Orthorhombic MgCdGa7 from first principles

MgCdGa7 was built from MgZn8 (I4/mmm) by replacing Zn by Cd, then replacing 87.5% of the Cd by Ga in an ordered pattern.

Method
PBEsol: plane-wave DFT, gave the structure
HSE06: hybrid DFT, relaxed for itself
SevenNet-l3i5: machine-learned potential, relaxed for itself

Computing times, on virtual CPUs of a shared AMD EPYC server
Method | k-points | One run
PBEsol | 8×8×8 | 94 s on 1 CPU
r2SCAN | 8×8×8 | 80 s on 1 CPU
HSE06 | 8×8×8 | 71 s on 16 CPUs
HISS | 8×8×8 | 81 s on 16 CPUs
SevenNet-l3i5 | n/a | under 1 s on 1 CPU
One run is the wall time to compute the 9-atom cell from scratch, at fixed geometry with those k-points, plus any analysis of its bands, orbitals and charges, which differs between methods.

PBEsol: This metal's shear constants change too much with the k-mesh or smearing to give. HSE06 tends to make a metal's bands too wide and its moments too large, so a GGA is often nearer to measurement. The density of states is a broadened average over interpolated bands, and can be 20% or more from the value at the Fermi level itself.

Structure
The crystal is orthorhombic (Imm2). Its primitive cell in POSCAR format:
MgCdGa7
1.0
-4.4867 4.458 2.0541
4.4867 -4.458 2.0541
4.4867 4.458 -2.0541
Mg Ga Cd
1 7 1
Direct
0.0036 0 0.0036
0.3342 0.3313 0.6654
0.6697 0.6684 0.338
0.3342 0.6687 0.0029
0.6697 0.3316 0.0013
0.9958 0.332 0.3278
0.9958 0.668 0.6639
0.3318 0 0.3318
0.6653 0 0.6653

Stability
At 0 K, SevenNet-l3i5 finds a vibration that is very soft or unstable. Its PBEsol energy of mixing from MgCd8 and MgGa8 in the I4/mmm structure is +11 meV/atom.

Properties
Property | Method and value
Formation energy (eV/atom) | PBEsol gives −0.017, HSE06 gives 0.018, SevenNet-l3i5 gives −0.008
Volume per atom (Å³) | PBEsol gives 18.26, HSE06 gives 18.99, SevenNet-l3i5 gives 19.62
Bulk modulus (GPa) | PBEsol gives 58
Density of states within 0.4 eV of E_F (states/eV per atom) | PBEsol gives 0.37, HSE06 gives 0.33

It has no band gap in PBEsol, and the states at the Fermi level are mainly Ga p and Ga s. It has none in HSE06 or HISS either.